Relaxed structures: Si7Ge2Sn5

Biaxial strain was applied to Si7Ge2Sn5 in the (10-10) plane. Positive strain is tensile. Indices refer to the conventional cell of the ordered crystal (R3m). The atoms and the rest of the lattice relaxed, so that the only stress is the imposed one.

Si7Ge2Sn5 (R3m), relaxed in PBEsol (VASP):
{"group": "R3m", "cell": {"a": 4.155, "c": 71.042}, "sites": [["Ge", "3a", 0, 0, 0.3953], ["Ge", "3a", 0, 0, 0.5042], ["Si", "3a", 0, 0, 0.0717], ["Si", "3a", 0, 0, 0.1047], ["Si", "3a", 0, 0, 0.2137], ["Si", "3a", 0, 0, 0.2468], ["Si", "3a", 0, 0, 0.5379], ["Si", "3a", 0, 0, 0.6786], ["Si", "3a", 0, 0, 0.9627], ["Sn", "3a", 0, 0, 0.358], ["Sn", "3a", 0, 0, 0.6422], ["Sn", "3a", 0, 0, 0.7841], ["Sn", "3a", 0, 0, 0.8237], ["Sn", "3a", 0, 0, 0.9263]]}

Si7Ge2Sn5 (R3m), -0.8% biaxial strain in the (10-10) plane, relaxed in r2SCAN (VASP):
{"group": "Cm", "cell": {"a": 7.24, "b": 4.127, "c": 23.708, "beta": 95.66}, "sites": [["Ge", "2a", 0.0051, 0.5, 0.5119], ["Ge", "2a", 0.3946, 0, 0.1855], ["Si", "2a", 0.0376, 0.5, 0.613], ["Si", "2a", 0.0718, 0, 0.2156], ["Si", "2a", 0.1043, 0, 0.3145], ["Si", "2a", 0.1779, 0.5, 0.0358], ["Si", "2a", 0.2142, 0, 0.6418], ["Si", "2a", 0.2463, 0, 0.7409], ["Si", "2a", 0.462, 0.5, 0.8883], ["Sn", "2a", 0.1426, 0.5, 0.9263], ["Sn", "2a", 0.2848, 0.5, 0.3524], ["Sn", "2a", 0.3236, 0.5, 0.4714], ["Sn", "2a", 0.3584, 0, 0.0736], ["Sn", "2a", 0.4269, 0.5, 0.7791]]}

Si7Ge2Sn5 (R3m), -0.8% biaxial strain in the (10-10) plane, relaxed in PBEsol (VASP):
{"group": "Cm", "cell": {"a": 7.233, "b": 4.121, "c": 23.606, "beta": 95.65}, "sites": [["Ge", "2a", 0.005, 0.5, 0.5123], ["Ge", "2a", 0.3949, 0, 0.1862], ["Si", "2a", 0.0377, 0.5, 0.6138], ["Si", "2a", 0.0718, 0, 0.215], ["Si", "2a", 0.1041, 0, 0.3144], ["Si", "2a", 0.1779, 0.5, 0.036], ["Si", "2a", 0.214, 0, 0.641], ["Si", "2a", 0.2466, 0, 0.7404], ["Si", "2a", 0.462, 0.5, 0.8882], ["Sn", "2a", 0.1426, 0.5, 0.9264], ["Sn", "2a", 0.2846, 0.5, 0.3523], ["Sn", "2a", 0.3233, 0.5, 0.4712], ["Sn", "2a", 0.3584, 0, 0.074], ["Sn", "2a", 0.4273, 0.5, 0.7788]]}

Si7Ge2Sn5 (R3m), -1.6% biaxial strain in the (10-10) plane, relaxed in r2SCAN (VASP):
{"group": "Cm", "cell": {"a": 7.28, "b": 4.094, "c": 23.512, "beta": 95.55}, "sites": [["Ge", "2a", 0.0058, 0.5, 0.5119], ["Ge", "2a", 0.3941, 0, 0.1859], ["Si", "2a", 0.0374, 0.5, 0.6134], ["Si", "2a", 0.0718, 0, 0.2153], ["Si", "2a", 0.104, 0, 0.3146], ["Si", "2a", 0.1773, 0.5, 0.036], ["Si", "2a", 0.2144, 0, 0.6413], ["Si", "2a", 0.2459, 0, 0.7408], ["Si", "2a", 0.4612, 0.5, 0.8884], ["Sn", "2a", 0.143, 0.5, 0.9263], ["Sn", "2a", 0.2856, 0.5, 0.3523], ["Sn", "2a", 0.3226, 0.5, 0.4714], ["Sn", "2a", 0.3589, 0, 0.0737], ["Sn", "2a", 0.4279, 0.5, 0.7788]]}

Si7Ge2Sn5 (R3m), -1.6% biaxial strain in the (10-10) plane, relaxed in PBEsol (VASP):
{"group": "Cm", "cell": {"a": 7.275, "b": 4.088, "c": 23.41, "beta": 95.53}, "sites": [["Ge", "2a", 0.0057, 0.5, 0.5121], ["Ge", "2a", 0.3942, 0, 0.1864], ["Si", "2a", 0.0373, 0.5, 0.614], ["Si", "2a", 0.0719, 0, 0.2149], ["Si", "2a", 0.1038, 0, 0.3146], ["Si", "2a", 0.177, 0.5, 0.0361], ["Si", "2a", 0.2143, 0, 0.6407], ["Si", "2a", 0.2463, 0, 0.7406], ["Si", "2a", 0.4611, 0.5, 0.8883], ["Sn", "2a", 0.1432, 0.5, 0.9262], ["Sn", "2a", 0.2857, 0.5, 0.3522], ["Sn", "2a", 0.3222, 0.5, 0.4714], ["Sn", "2a", 0.359, 0, 0.0739], ["Sn", "2a", 0.4284, 0.5, 0.7785]]}

Si7Ge2Sn5 (R3m), -2.4% biaxial strain in the (10-10) plane, relaxed in r2SCAN (VASP):
{"group": "Cm", "cell": {"a": 7.316, "b": 4.06, "c": 23.315, "beta": 95.42}, "sites": [["Ge", "2a", 0.0063, 0.5, 0.5118], ["Ge", "2a", 0.3938, 0, 0.1862], ["Si", "2a", 0.0371, 0.5, 0.6136], ["Si", "2a", 0.0719, 0, 0.2151], ["Si", "2a", 0.1037, 0, 0.3147], ["Si", "2a", 0.1767, 0.5, 0.0362], ["Si", "2a", 0.2145, 0, 0.641], ["Si", "2a", 0.2454, 0, 0.7408], ["Si", "2a", 0.4607, 0.5, 0.8885], ["Sn", "2a", 0.1436, 0.5, 0.9262], ["Sn", "2a", 0.2863, 0.5, 0.3521], ["Sn", "2a", 0.322, 0.5, 0.4715], ["Sn", "2a", 0.3593, 0, 0.0736], ["Sn", "2a", 0.4286, 0.5, 0.7786]]}

Si7Ge2Sn5 (R3m), -2.4% biaxial strain in the (10-10) plane, relaxed in PBEsol (VASP):
{"group": "Cm", "cell": {"a": 7.315, "b": 4.055, "c": 23.214, "beta": 95.4}, "sites": [["Ge", "2a", 0.0059, 0.5, 0.5119], ["Ge", "2a", 0.3936, 0, 0.1867], ["Si", "2a", 0.037, 0.5, 0.6142], ["Si", "2a", 0.0719, 0, 0.2146], ["Si", "2a", 0.104, 0, 0.3147], ["Si", "2a", 0.1762, 0.5, 0.0363], ["Si", "2a", 0.2144, 0, 0.6404], ["Si", "2a", 0.2459, 0, 0.7408], ["Si", "2a", 0.4605, 0.5, 0.8885], ["Sn", "2a", 0.1438, 0.5, 0.9261], ["Sn", "2a", 0.287, 0.5, 0.352], ["Sn", "2a", 0.3212, 0.5, 0.4715], ["Sn", "2a", 0.3594, 0, 0.0739], ["Sn", "2a", 0.4292, 0.5, 0.7783]]}

Si7Ge2Sn5 (R3m), -2.4% biaxial strain in the (10-10) plane, other dimensions held, relaxed in r2SCAN (VASP):
{"group": "Cm", "cell": {"a": 7.205, "b": 4.06, "c": 23.336, "beta": 95.91}, "sites": [["Ge", "2a", 0.005, 0.5, 0.5118], ["Ge", "2a", 0.3935, 0, 0.186], ["Si", "2a", 0.0369, 0.5, 0.6133], ["Si", "2a", 0.0715, 0, 0.2152], ["Si", "2a", 0.1047, 0, 0.3145], ["Si", "2a", 0.1769, 0.5, 0.036], ["Si", "2a", 0.2141, 0, 0.6412], ["Si", "2a", 0.2461, 0, 0.7408], ["Si", "2a", 0.4616, 0.5, 0.8884], ["Sn", "2a", 0.1438, 0.5, 0.9264], ["Sn", "2a", 0.2868, 0.5, 0.3523], ["Sn", "2a", 0.3218, 0.5, 0.4713], ["Sn", "2a", 0.3589, 0, 0.0738], ["Sn", "2a", 0.4284, 0.5, 0.7789]]}

Si7Ge2Sn5 (R3m), -2.4% biaxial strain in the (10-10) plane, other dimensions held, relaxed in PBEsol (VASP):
{"group": "Cm", "cell": {"a": 7.196, "b": 4.055, "c": 23.236, "beta": 95.92}, "sites": [["Ge", "2a", 0.0046, 0.5, 0.5122], ["Ge", "2a", 0.3937, 0, 0.1865], ["Si", "2a", 0.0366, 0.5, 0.6141], ["Si", "2a", 0.0716, 0, 0.2147], ["Si", "2a", 0.1048, 0, 0.3145], ["Si", "2a", 0.1772, 0.5, 0.0361], ["Si", "2a", 0.2137, 0, 0.6404], ["Si", "2a", 0.2465, 0, 0.7405], ["Si", "2a", 0.4611, 0.5, 0.8883], ["Sn", "2a", 0.1437, 0.5, 0.9263], ["Sn", "2a", 0.2871, 0.5, 0.3523], ["Sn", "2a", 0.3207, 0.5, 0.4713], ["Sn", "2a", 0.3596, 0, 0.0741], ["Sn", "2a", 0.4292, 0.5, 0.7785]]}
